Relaxed structures from a DFT study of Ge on Mg's site in MgAl2O4 (Fd-3m)

They can include metastable forms and reference structures, such as a clean host or a free molecule. Learned potentials proposed many of the starting structures, and made any amorphous part.

A periodic cell (Al24GeMg11O48, charge +1, net moment 1 μB), relaxed in HSE06:
84
Lattice="-8.0847 -4.0424 4.0424 -4.0424 4.0424 8.0847 -4.0424 8.0847 -4.0424" pbc="T T T"
Al -4.037 6.03 -2.025
O -5.937 6.186 -1.921
O -10.003 3.948 -0.106
O -4.138 6.19 -0.126
O -5.938 7.985 -0.125
Al -2.053 2.023 -0.003
Al -8.044 4.051 -0.006
Al -6.049 6.074 -0.01
O -3.933 1.913 0.108
O -6.16 4.165 0.102
O -7.967 5.961 0.105
Mg -7.071 1.016 1.009
Ge -11.11 5.06 1.007
Mg -7.069 9.103 1.002
O -3.935 0.116 1.906
O -10.213 1.909 1.904
O -2.125 1.911 1.902
O -7.969 4.168 1.899
O -6.159 5.963 1.898
Al -2.054 0.005 2.015
Al -4.045 2.029 2.018
Al -6.049 4.048 2.016
Al -8.042 6.072 2.013
O -8.186 -0.117 2.136
O -5.951 2.142 2.126
O -12.223 3.946 2.115
O -4.145 3.936 2.122
O -10 6.177 2.116
O -8.197 7.973 2.122
Mg -5.053 -1.001 3.025
Mg -9.091 3.045 3.026
Mg -5.042 7.075 3.026
O -8.177 -1.917 3.939
O -9.98 -0.117 3.931
O -4.149 2.139 3.925
O -5.945 3.945 3.922
O -8.2 6.173 3.917
O -9.995 7.973 3.92
Al -8.079 0.045 4.038
Al -6.057 2.039 4.033
Al -4.038 4.046 4.028
Al -8.083 8.079 4.034
O -7.97 1.928 4.147
Al -12.122 4.051 4.073
O -10.218 4.168 4.147
Al -10.103 6.072 4.075
O -6.173 0.121 4.151
O -12.012 5.961 4.15
O -6.169 8.185 4.15
O -7.965 9.993 4.152
Mg -11.107 1.016 5.046
Mg -7.069 5.057 5.048
Mg -11.115 9.103 5.047
O -7.965 0.12 5.943
O -6.171 1.929 5.946
O -3.921 4.16 5.948
O -7.967 8.185 5.948
O -12.015 4.165 5.957
O -10.219 5.963 5.958
Al -6.059 0.048 6.058
Al -8.083 2.039 6.06
Al -10.101 4.048 6.067
Al -12.127 6.074 6.068
O -9.991 2.142 6.165
O -8.195 3.945 6.172
O -14.038 6.187 6.18
O -5.936 6.169 6.181
O -12.242 7.985 6.179
Mg -9.092 -1.001 7.063
Mg -5.047 3.039 7.07
Mg -9.091 7.075 7.075
O -8.192 2.139 7.968
O -9.995 3.937 7.972
O -12.244 6.19 7.979
Al -10.098 2.029 8.072
Al -8.089 4.046 8.079
Al -14.142 6.03 8.081
O -10.21 0.116 8.182
O -12.009 1.914 8.183
O -6.168 4.16 8.195
O -10.214 1.911 9.991
Al -10.102 0.006 10.063
Al -12.119 2.023 10.064
Al -14.139 4.035 10.105

A periodic cell (Al24GeMg11O48), relaxed in HSE06:
84
Lattice="-8.0847 -4.0424 4.0424 -4.0424 4.0424 8.0847 -4.0424 8.0847 -4.0424" pbc="T T T"
Al -4.059 6.042 -2.006
O -5.982 6.152 -1.896
O -9.913 3.876 -0.199
O -4.166 6.151 -0.083
O -5.982 7.961 -0.083
Al -2.04 2.041 -0.015
Al -8.048 4.031 -0.019
Al -6.068 6.061 0.004
O -3.934 1.918 0.106
O -6.166 4.148 0.113
O -7.975 5.948 0.116
Mg -7.051 1.019 0.999
Ge -11.112 5.044 1.012
Mg -7.078 9.109 1.003
O -3.941 0.115 1.91
O -10.223 1.924 1.897
O -2.132 1.913 1.905
O -7.972 4.158 1.906
O -6.168 5.951 1.917
Al -10.103 0.015 2.012
Al -2.054 -0.013 2.039
Al -4.04 2.029 2.018
Al -6.062 4.045 2.021
Al -8.054 6.08 2.031
O -8.197 -0.078 2.102
O -5.946 2.14 2.131
O -4.15 3.933 2.131
O -8.171 8.003 2.138
O -12.326 3.858 2.215
O -9.926 6.255 2.183
Mg -5.055 -1.014 3.038
Mg -9.101 3.043 3.019
Mg -5.052 7.083 3.026
O -8.245 -1.829 3.859
O -10.01 -0.081 3.918
O -4.15 2.142 3.925
O -5.945 3.938 3.927
O -8.173 6.189 3.945
O -9.98 8.002 3.945
Al -8.091 0.042 4.023
Al -6.057 2.033 4.037
Al -4.036 4.048 4.033
Al -8.078 8.098 4.039
O -7.969 1.932 4.147
Al -12.142 4.028 4.07
O -10.215 4.16 4.148
O -12.004 5.948 4.143
Al -10.088 6.082 4.06
O -6.169 8.203 4.146
O -6.17 0.127 4.151
O -7.964 10.009 4.156
Mg -7.068 5.053 5.046
Mg -11.118 9.107 5.038
Mg -11.114 1.015 5.065
O -7.964 0.128 5.943
O -3.918 4.165 5.94
O -10.203 5.953 5.949
O -7.971 8.201 5.949
O -6.165 1.934 5.95
O -12.006 4.151 5.953
Al -6.044 0.042 6.072
Al -8.078 2.035 6.059
Al -10.096 4.046 6.056
Al -12.114 6.063 6.051
O -14.017 6.159 6.142
O -12.207 7.964 6.141
O -9.986 2.141 6.168
O -8.188 3.941 6.169
O -5.964 6.191 6.15
Mg -9.076 -1.014 7.057
Mg -5.037 3.053 7.077
Mg -9.091 7.082 7.067
O -8.19 2.143 7.964
O -9.985 3.935 7.965
O -12.208 6.158 7.954
Al -10.096 2.029 8.074
Al -8.081 4.049 8.078
Al -14.128 6.046 8.062
O -10.205 0.115 8.173
O -12.008 1.918 8.178
O -6.173 4.164 8.197
O -10.21 1.915 9.981
Al -10.081 -0.009 10.062
Al -12.131 2.043 10.069

A periodic cell (Al24GeMg11O48, charge +2), relaxed in DD-RSH-CAM:
84
Lattice="-8.0847 -4.0424 4.0424 -4.0424 4.0424 8.0847 -4.0424 8.0847 -4.0424" pbc="T T T"
Al -4.022 5.987 -2.038
O -5.897 6.21 -1.939
O -4.119 6.219 -0.165
O -5.901 7.993 -0.16
Al -2.075 1.996 0.014
O -10.097 4.027 -0.004
Al -8.022 4.063 0.01
Al -6.033 6.079 -0.023
O -3.936 1.898 0.118
O -6.152 4.176 0.097
O -7.954 5.96 0.099
Mg -7.086 1.009 1.024
Ge -11.114 5.053 1.008
Mg -7.072 9.094 1.003
O -3.939 0.112 1.905
O -10.214 1.877 1.909
O -2.13 1.896 1.899
O -7.964 4.173 1.891
O -6.149 5.962 1.88
Al -2.077 0.011 2.001
Al -4.054 2.022 2.022
O -12.127 4.028 2.026
Al -6.039 4.045 2.014
O -10.096 6.076 2.025
Al -8.02 6.054 1.994
O -5.955 2.144 2.129
O -4.146 3.928 2.117
O -8.235 7.928 2.108
O -8.177 -0.166 2.174
Mg -5.06 -1.002 3.021
Mg -9.092 3.045 3.031
Mg -5.034 7.056 3.028
O -9.948 -0.166 3.945
O -4.155 2.135 3.923
O -5.942 3.944 3.915
O -8.242 6.147 3.881
O -10.014 7.928 3.888
O -8.091 -2.017 4.031
Al -6.06 2.044 4.032
Al -4.04 4.037 4.021
Al -8.094 8.047 4.028
Al -8.07 0.061 4.053
Al -12.113 4.063 4.099
Al -10.128 6.054 4.103
O -6.184 0.12 4.157
O -7.971 1.927 4.151
O -10.232 4.173 4.159
O -12.023 5.96 4.169
O -6.178 8.151 4.161
O -7.967 9.96 4.155
Mg -11.099 1.009 5.036
Mg -7.072 5.051 5.05
Mg -11.12 9.094 5.051
O -7.965 0.119 5.938
O -6.18 1.926 5.943
O -3.919 4.154 5.948
O -7.962 8.151 5.945
Al -6.079 0.064 6.044
O -12.025 4.176 5.97
O -10.243 5.962 5.973
Al -8.091 2.044 6.062
Al -10.108 4.045 6.084
Al -12.145 6.078 6.09
Al -6.046 8.041 6.076
O -9.993 2.144 6.168
O -8.207 3.944 6.181
O -5.904 6.139 6.218
O -14.061 6.21 6.226
O -12.283 7.993 6.222
Mg -9.101 -1.002 7.062
Mg -5.053 3.029 7.069
Mg -9.094 7.056 7.088
O -8.2 2.136 7.967
O -10.005 3.928 7.977
O -12.288 6.219 8.004
Al -10.101 2.022 8.068
Al -8.102 4.037 8.083
Al -14.161 5.988 8.101
O -10.218 0.112 8.183
O -12.005 1.898 8.186
O -6.174 4.154 8.203
Al -10.122 0.011 10.045
O -10.224 1.896 9.992
Al -12.108 1.997 10.047

A periodic cell (Al24GeMg11O48, charge +1, net moment 1 μB), relaxed in DD-RSH-CAM:
84
Lattice="-8.0847 -4.0424 4.0424 -4.0424 4.0424 8.0847 -4.0424 8.0847 -4.0424" pbc="T T T"
Al -4.033 6.026 -2.029
O -5.93 6.192 -1.919
O -10.003 3.948 -0.106
O -4.141 6.196 -0.134
O -5.931 7.983 -0.131
Al -2.055 2.021 -0.001
Al -8.04 4.054 -0.003
Al -6.049 6.075 -0.011
O -3.931 1.91 0.112
O -6.161 4.169 0.105
O -7.961 5.959 0.106
Mg -7.073 1.017 1.01
Ge -11.109 5.06 1.008
Mg -7.069 9.102 1.003
O -3.933 0.12 1.902
O -10.214 1.905 1.903
O -2.131 1.909 1.899
O -7.964 4.171 1.896
O -6.159 5.96 1.894
Al -2.057 0.007 2.013
Al -4.046 2.03 2.019
Al -6.049 4.048 2.016
Al -8.038 6.07 2.011
O -8.189 -0.124 2.143
O -5.948 2.145 2.129
O -12.224 3.946 2.115
O -4.148 3.935 2.123
O -9.999 6.177 2.116
O -8.203 7.966 2.125
Mg -5.053 -1.001 3.024
Mg -9.09 3.045 3.027
Mg -5.041 7.074 3.026
O -8.175 -1.919 3.941
O -9.973 -0.124 3.928
O -4.152 2.142 3.922
O -5.942 3.942 3.919
O -8.207 6.177 3.91
O -9.992 7.966 3.913
Al -8.076 0.048 4.04
Al -6.057 2.039 4.033
Al -4.038 4.045 4.027
Al -8.083 8.079 4.034
Al -12.12 4.054 4.077
Al -10.106 6.07 4.078
O -6.176 0.125 4.154
O -7.966 1.926 4.151
O -10.221 4.171 4.153
O -12.011 5.959 4.155
O -6.172 8.185 4.154
O -7.964 9.989 4.153
Mg -11.106 1.017 5.044
Mg -7.069 5.058 5.048
Mg -11.114 9.102 5.048
O -7.963 0.124 5.941
O -6.174 1.927 5.943
O -3.919 4.163 5.943
O -7.963 8.185 5.945
O -12.012 4.169 5.956
O -10.223 5.96 5.958
Al -6.061 0.051 6.056
Al -8.084 2.039 6.06
Al -10.1 4.048 6.068
Al -12.128 6.075 6.068
O -9.988 2.145 6.169
O -8.198 3.942 6.174
O -14.036 6.193 6.188
O -5.93 6.172 6.187
O -12.249 7.983 6.186
Mg -9.092 -1.001 7.064
Mg -5.048 3.04 7.068
Mg -9.091 7.074 7.076
O -8.195 2.142 7.965
O -9.993 3.935 7.969
O -12.252 6.197 7.976
Al -10.098 2.03 8.071
Al -8.09 4.045 8.078
Al -14.146 6.026 8.084
O -10.214 0.12 8.183
O -12.005 1.91 8.185
O -6.174 4.163 8.197
O -10.218 1.909 9.986
Al -10.104 0.008 10.06
Al -12.118 2.021 10.061
Al -14.138 4.034 10.106

A periodic cell (Al24GeMg11O48), relaxed in DD-RSH-CAM:
84
Lattice="-8.0847 -4.0424 4.0424 -4.0424 4.0424 8.0847 -4.0424 8.0847 -4.0424" pbc="T T T"
Al -4.06 6.044 -2.005
O -5.98 6.155 -1.893
O -9.91 3.874 -0.201
O -4.171 6.153 -0.085
O -5.98 7.958 -0.086
Al -2.04 2.043 -0.017
Al -8.049 4.03 -0.02
Al -6.068 6.061 0.004
O -3.93 1.915 0.109
O -6.172 4.15 0.116
O -7.972 5.944 0.119
Mg -7.052 1.019 0.999
Ge -11.11 5.047 1.01
Mg -7.078 9.108 1.003
O -3.933 0.119 1.905
O -10.226 1.921 1.894
O -2.135 1.91 1.901
O -7.969 4.161 1.903
O -6.173 5.948 1.914
Al -10.103 0.016 2.011
Al -2.051 -0.013 2.039
Al -4.04 2.03 2.018
Al -6.062 4.045 2.02
Al -8.055 6.081 2.032
O -8.201 -0.08 2.104
O -5.943 2.143 2.134
O -4.154 3.93 2.135
O -8.174 8.002 2.142
O -12.328 3.855 2.218
O -9.923 6.257 2.186
Mg -5.053 -1.012 3.036
Mg -9.1 3.042 3.02
Mg -5.052 7.083 3.025
O -8.249 -1.827 3.856
O -10.008 -0.082 3.914
O -4.154 2.145 3.922
O -5.943 3.933 3.923
O -8.175 6.194 3.943
O -9.976 8.001 3.943
Al -8.092 0.04 4.022
Al -6.057 2.032 4.037
Al -4.037 4.047 4.033
Al -8.077 8.099 4.039
Al -12.142 4.027 4.068
O -11.999 5.944 4.145
Al -10.086 6.083 4.059
O -6.172 8.209 4.149
O -6.173 0.129 4.154
O -7.966 1.926 4.151
O -10.218 4.163 4.151
O -7.959 10.007 4.159
Mg -7.068 5.053 5.046
Mg -11.117 9.106 5.04
Mg -11.116 1.015 5.065
O -7.961 0.13 5.94
O -6.17 1.927 5.946
O -12.003 4.153 5.947
O -3.916 4.168 5.937
O -10.206 5.949 5.944
O -7.968 8.208 5.945
Al -12.114 6.063 6.05
Al -6.043 0.039 6.073
Al -8.079 2.034 6.059
Al -10.096 4.046 6.056
O -14.013 6.161 6.143
O -12.209 7.96 6.143
O -9.983 2.144 6.173
O -8.191 3.936 6.172
O -5.962 6.195 6.152
Mg -9.078 -1.013 7.06
Mg -5.039 3.05 7.076
Mg -9.091 7.083 7.066
O -12.21 6.16 7.95
O -8.194 2.146 7.962
O -9.981 3.932 7.961
Al -10.097 2.03 8.075
Al -8.08 4.049 8.078
Al -14.126 6.048 8.061
O -10.21 0.119 8.18
O -12.006 1.915 8.183
O -6.176 4.167 8.199
O -10.214 1.912 9.979
Al -10.08 -0.01 10.065
Al -12.132 2.045 10.07
